Relaxed structures: Mg2LaZn4

Films of Mg2LaZn4 with (100) faces were cut to different thicknesses. Each has the bulk's composition, and bare surfaces. Indices refer to the conventional cell of the ordered crystal (I4/mmm). The in-plane lattice was held at the bulk's, and all atoms relaxed.

Mg2LaZn4 (I4/mmm), relaxed in r2SCAN+SOC (our DFT code):
{"group": "I4/mmm", "cell": {"a": 6.958, "c": 5.597}, "sites": [["La", "2a", 0, 0, 0], ["Mg", "4d", 0, 0.5, 0.25], ["Zn", "8h", 0.1865, 0.1865, 0.5]]}

Mg2LaZn4 (I4/mmm), relaxed in optB88-vdW (SIESTA):
{"group": "I4/mmm", "cell": {"a": 6.982, "c": 5.489}, "sites": [["La", "2a", 0, 0, 0], ["Mg", "4d", 0, 0.5, 0.25], ["Zn", "8h", 0.189, 0.189, 0.5]]}

The (100) surface of Mg2LaZn4 (I4/mmm), 3.5 Å film, relaxed in r2SCAN (our DFT code):
7
Lattice="6.9589 0 0 0 5.597 0 0 0 15.5892" pbc="T T F"
Zn 2.164 0 6.566
Zn 4.795 0 6.566
Mg 0 1.396 7.795
La 3.479 2.799 7.795
Mg 0 4.201 7.795
Zn 2.164 0 9.024
Zn 4.795 0 9.024

The (100) surface of Mg2LaZn4 (I4/mmm), 3.5 Å film, relaxed in PBEsol (our DFT code):
7
Lattice="6.9134 0 0 0 5.5272 0 0 0 15.5892" pbc="T T F"
Zn 2.161 0 6.555
Zn 4.753 0 6.555
Mg 0 1.384 7.795
La 3.457 2.764 7.795
Mg 0 4.143 7.795
Zn 2.161 0 9.035
Zn 4.753 0 9.035

The (100) surface of Mg2LaZn4 (I4/mmm), 3.5 Å film, relaxed in r2SCAN+SOC (our DFT code):
7
Lattice="6.9575 0 0 0 5.5972 0 0 0 15.5892" pbc="T T F"
Zn 2.164 0 6.566
Zn 4.794 0 6.566
Mg 0 1.396 7.795
La 3.479 2.799 7.795
Mg 0 4.201 7.795
Zn 2.164 0 9.023
Zn 4.794 0 9.023

The (100) surface of Mg2LaZn4 (I4/mmm), 3.5 Å film, relaxed in optB88-vdW (SIESTA):
7
Lattice="6.9823 0 0 0 5.4888 0 0 0 15.5892" pbc="T T F"
Zn 2.171 0 6.516
Zn 4.811 0 6.516
Mg 0 1.385 7.795
La 3.491 2.744 7.795
Mg 0 4.103 7.795
Zn 2.171 0 9.073
Zn 4.811 0 9.073

The (100) surface of Mg2LaZn4 (I4/mmm), 6.9 Å film, relaxed in r2SCAN (our DFT code):
14
Lattice="6.9589 0 0 0 5.597 0 0 0 19.0458" pbc="T T F"
Zn 2.225 0 6.575
Zn 4.734 0 6.575
La 3.479 2.799 7.594
Mg 0 1.394 7.778
Mg 0 4.203 7.778
Zn 2.176 0 9.134
Zn 4.782 0 9.134
Zn 1.303 2.799 9.912
Zn 5.656 2.799 9.912
Mg 3.479 1.405 11.268
Mg 3.479 4.192 11.268
La 0 0 11.452
Zn 1.254 2.799 12.47
Zn 5.705 2.799 12.47

The (100) surface of Mg2LaZn4 (I4/mmm), 6.9 Å film, relaxed in PBEsol (our DFT code):
14
Lattice="6.9134 0 0 0 5.5272 0 0 0 19.0458" pbc="T T F"
Zn 2.21 0 6.582
Zn 4.704 0 6.582
La 3.457 2.764 7.646
Mg 0 1.382 7.758
Mg 0 4.146 7.758
Zn 2.16 0 9.142
Zn 4.753 0 9.142
Zn 1.297 2.764 9.904
Zn 5.617 2.764 9.904
Mg 3.457 1.382 11.288
Mg 3.457 4.145 11.288
La 0 0 11.4
Zn 1.247 2.764 12.464
Zn 5.666 2.764 12.464

The (100) surface of Mg2LaZn4 (I4/mmm), 6.9 Å film, relaxed in r2SCAN+SOC (our DFT code):
14
Lattice="6.9575 0 0 0 5.5972 0 0 0 19.0458" pbc="T T F"
Zn 2.225 0 6.576
Zn 4.732 0 6.576
La 3.479 2.799 7.594
Mg 0 1.394 7.778
Mg 0 4.204 7.778
Zn 2.176 0 9.134
Zn 4.781 0 9.134
Zn 1.303 2.799 9.912
Zn 5.655 2.799 9.912
Mg 3.479 1.405 11.268
Mg 3.479 4.192 11.268
La 0 0 11.452
Zn 1.254 2.799 12.47
Zn 5.704 2.799 12.47

The (100) surface of Mg2LaZn4 (I4/mmm), 6.9 Å film, relaxed in optB88-vdW (SIESTA):
14
Lattice="6.9823 0 0 0 5.4888 0 0 0 19.0458" pbc="T T F"
Zn 2.21 0 6.527
Zn 4.773 0 6.527
La 3.491 2.744 7.649
Mg 0 1.379 7.694
Mg 0 4.11 7.694
Zn 2.176 0 9.154
Zn 4.806 0 9.154
Zn 1.315 2.744 9.892
Zn 5.667 2.744 9.892
La 0 0 11.396
Mg 3.491 1.365 11.351
Mg 3.491 4.123 11.351
Zn 1.281 2.744 12.518
Zn 5.701 2.744 12.518

The (100) surface of Mg2LaZn4 (I4/mmm), 10.4 Å film, relaxed in r2SCAN (our DFT code):
21
Lattice="6.9589 0 0 0 5.597 0 0 0 22.5023" pbc="T T F"
Zn 2.215 0 6.509
Zn 4.744 0 6.509
La 3.479 2.799 7.578
Mg 0 1.406 7.751
Mg 0 4.191 7.751
Zn 2.206 0 9.05
Zn 4.753 0 9.05
Zn 1.318 2.799 9.936
Zn 5.641 2.799 9.936
La 0 0 11.251
Mg 3.479 1.401 11.251
Mg 3.479 4.196 11.251
Zn 1.318 2.799 12.566
Zn 5.641 2.799 12.566
Zn 2.206 0 13.452
Zn 4.753 0 13.452
Mg 0 1.406 14.752
Mg 0 4.191 14.752
La 3.479 2.799 14.925
Zn 2.215 0 15.993
Zn 4.744 0 15.993

The (100) surface of Mg2LaZn4 (I4/mmm), 10.4 Å film, relaxed in PBEsol (our DFT code):
21
Lattice="6.9134 0 0 0 5.5272 0 0 0 22.5023" pbc="T T F"
Zn 2.202 0 6.535
Zn 4.711 0 6.535
La 3.457 2.764 7.641
Mg 0 1.391 7.758
Mg 0 4.136 7.758
Zn 2.185 0 9.074
Zn 4.729 0 9.074
Zn 1.311 2.764 9.942
Zn 5.603 2.764 9.942
La 0 0 11.251
Mg 3.457 1.383 11.251
Mg 3.457 4.144 11.251
Zn 1.311 2.764 12.561
Zn 5.603 2.764 12.561
Zn 2.185 0 13.428
Zn 4.729 0 13.428
Mg 0 1.391 14.745
Mg 0 4.136 14.745
La 3.457 2.764 14.862
Zn 2.202 0 15.967
Zn 4.711 0 15.967

The (100) surface of Mg2LaZn4 (I4/mmm), 10.4 Å film, relaxed in r2SCAN+SOC (our DFT code):
21
Lattice="6.9575 0 0 0 5.5972 0 0 0 22.5023" pbc="T T F"
Zn 2.215 0 6.51
Zn 4.743 0 6.51
La 3.479 2.799 7.579
Mg 0 1.406 7.75
Mg 0 4.191 7.75
Zn 2.206 0 9.05
Zn 4.752 0 9.05
Zn 1.317 2.799 9.936
Zn 5.64 2.799 9.936
La 0 0 11.251
Mg 3.479 1.401 11.251
Mg 3.479 4.196 11.251
Zn 1.317 2.799 12.566
Zn 5.64 2.799 12.566
Zn 2.206 0 13.452
Zn 4.752 0 13.452
Mg 0 1.406 14.752
Mg 0 4.191 14.752
La 3.479 2.799 14.924
Zn 2.215 0 15.992
Zn 4.743 0 15.992

The (100) surface of Mg2LaZn4 (I4/mmm), 10.4 Å film, relaxed in optB88-vdW (SIESTA):
21
Lattice="6.9823 0 0 0 5.4888 0 0 0 22.5023" pbc="T T F"
Zn 2.207 0 6.473
Zn 4.775 0 6.473
La 3.491 2.744 7.608
Mg 0 1.388 7.709
Mg 0 4.101 7.709
Zn 2.196 0 9.068
Zn 4.786 0 9.068
Zn 1.33 2.744 9.914
Zn 5.652 2.744 9.914
La 0 0 11.251
Mg 3.491 1.375 11.251
Mg 3.491 4.114 11.251
Zn 1.33 2.744 12.589
Zn 5.652 2.744 12.589
Zn 2.196 0 13.434
Zn 4.786 0 13.434
Mg 0 1.388 14.793
Mg 0 4.101 14.793
La 3.491 2.744 14.894
Zn 2.207 0 16.029
Zn 4.775 0 16.029
